Relaxed structures: SnSi5

The amount of Al in SnSi5 was varied, by putting it in place of one Si atom (next to 4 Si) in cells of 30, 12 and 6 atoms. In each cell the atoms and the lattice relaxed.

SnSi5 (Imm2), relaxed in LDA (GPAW):
{"group": "Imm2", "cell": {"a": 3.938, "b": 11.81, "c": 5.586}, "sites": [["Si", "2b", 0, 0.5, 0.4671], ["Si", "4d", 0, 0.1779, 0.516], ["Si", "4d", 0, 0.3309, 0.25], ["Sn", "2a", 0, 0, 0.251]]}

Al substituting for Si (next to 4 Si) in SnSi5 (Imm2), 4% Al, relaxed in r2SCAN (VASP):
30
Lattice="5.9541 -5.9751 2.8397 -5.953 -5.9726 -2.8367 7.9299 0.0007 -5.6589" pbc="T T T"
Si 3.948 -7.993 -7.085
Si 3.943 -3.946 -7.053
Si 5.913 -8.105 -5.755
Si 5.959 -3.834 -5.763
Si 1.982 -8.102 -5.743
Si 1.953 -3.852 -5.747
Si 5.943 -9.946 -4.269
Sn -1.983 -5.95 -4.271
Sn 1.973 -5.966 -4.252
Sn 5.93 -5.965 -4.276
Sn 9.908 -5.992 -4.235
Si 5.969 -2.02 -4.244
Si 3.96 -9.846 -2.971
Si 3.991 -2.102 -2.921
Si -3.962 -5.958 -2.624
Si -0.011 -5.976 -2.618
Si 7.901 -5.985 -2.634
Si 11.923 -5.992 -2.645
Si 3.958 -5.913 -2.646
Si -0.031 -7.998 -1.4
Al 3.972 -7.993 -1.398
Si 7.965 -7.998 -1.401
Si 0.034 -3.953 -1.403
Si 7.928 -3.973 -1.424
Si 3.973 -3.919 -1.426
Si 1.917 -8.114 -0.058
Si 6.02 -8.12 -0.061
Si 1.999 -3.863 -0.07
Si 5.95 -3.844 -0.083
Sn 5.986 -5.986 1.397

Al substituting for Si (next to 4 Si) in SnSi5 (Imm2), 4% Al, relaxed in PBEsol (VASP):
30
Lattice="5.9471 -5.9616 2.8352 -5.9461 -5.9589 -2.8316 7.9195 0.001 -5.6471" pbc="T T T"
Si 3.94 -7.975 -7.071
Si 3.936 -3.937 -7.034
Si 5.952 -3.823 -5.753
Si 1.98 -8.083 -5.73
Si 5.901 -8.087 -5.745
Si 1.947 -3.843 -5.736
Si 5.936 -9.924 -4.261
Sn 5.921 -5.951 -4.272
Sn -1.981 -5.934 -4.264
Sn 1.968 -5.952 -4.243
Sn 9.895 -5.979 -4.223
Si 5.964 -2.016 -4.232
Si 3.955 -9.821 -2.966
Si 3.988 -2.095 -2.915
Si -0.013 -5.963 -2.614
Si 7.888 -5.972 -2.631
Si 11.912 -5.98 -2.642
Si -3.957 -5.942 -2.62
Si 3.953 -5.9 -2.643
Si -0.035 -7.98 -1.394
Al 3.967 -7.974 -1.389
Si 7.959 -7.98 -1.397
Si 7.917 -3.965 -1.419
Si 0.036 -3.945 -1.398
Si 3.968 -3.908 -1.42
Si 1.912 -8.096 -0.057
Si 6.017 -8.103 -0.061
Si 1.998 -3.858 -0.068
Si 5.942 -3.834 -0.082
Sn 5.982 -5.973 1.393

Al substituting for Si (next to 4 Si) in SnSi5 (Imm2), 10% Al, relaxed in r2SCAN (VASP):
12
Lattice="-1.978 5.9754 2.8308 -1.9946 -5.9935 2.8573 4.0145 -0.007 5.7177" pbc="T T T"
Si 0.007 2.065 2.72
Si -0.048 -2.138 2.775
Si 0.006 -3.937 4.284
Sn 0.011 -0.012 4.254
Al 0.04 3.953 4.289
Si -1.981 0.047 5.876
Si 2.003 -0.03 5.898
Si 2.044 1.991 7.133
Si 2.02 -2.04 7.159
Si 0.026 2.121 8.445
Si 0.073 -2.163 8.507
Sn 0.054 -0.008 9.962

Al substituting for Si (next to 4 Si) in SnSi5 (Imm2), 10% Al, relaxed in PBEsol (VASP):
12
Lattice="-1.9709 5.9594 2.8236 -1.9916 -5.9792 2.8508 4.0129 -0.0059 5.7098" pbc="T T T"
Si 0.009 2.058 2.715
Si -0.048 -2.134 2.766
Sn 0.013 -0.015 4.244
Si 0.009 -3.925 4.279
Al 0.049 3.942 4.283
Si -1.976 0.046 5.864
Si 2.002 -0.031 5.885
Si 2.021 -2.035 7.147
Si 2.047 1.983 7.122
Si 0.033 2.117 8.427
Si 0.08 -2.157 8.494
Sn 0.063 -0.005 9.943

Al substituting for Si (next to 4 Si) in SnSi5 (Imm2), 20% Al, relaxed in r2SCAN (VASP):
6
Lattice="-3.7694 0 0 0 0.0052 -5.9807 1.8847 -6.1459 -2.985" pbc="T T T"
Si 0 -6.078 -8.731
Si 0 -4.082 -7.501
Si -1.885 -4.006 -6.096
Sn -1.885 -6.115 -4.575
Al -1.885 -2.084 -4.56
Si 0 -2.199 -2.905

Al substituting for Si (next to 4 Si) in SnSi5 (Imm2), 20% Al, relaxed in PBEsol (VASP):
6
Lattice="-3.7392 0 0 0 0.0049 -5.9843 1.8696 -6.143 -2.987" pbc="T T T"
Si 0 -6.077 -8.736
Si 0 -4.082 -7.509
Si -1.87 -4.004 -6.096
Sn -1.87 -6.111 -4.584
Al -1.87 -2.083 -4.563
Si 0 -2.196 -2.901

Al substituting for Si (next to 4 Si) in SnSi5 (Imm2), 20% Al, relaxed in LDA (GPAW):
6
Lattice="-3.7176 0 0 0 0.004 -5.9397 1.8588 -6.0991 -2.9656" pbc="T T T"
Si 0 -6.036 -8.677
Si 0 -4.054 -7.453
Si -1.859 -3.979 -6.047
Sn -1.859 -6.068 -4.548
Al -1.859 -2.068 -4.529
Si 0 -2.176 -2.882
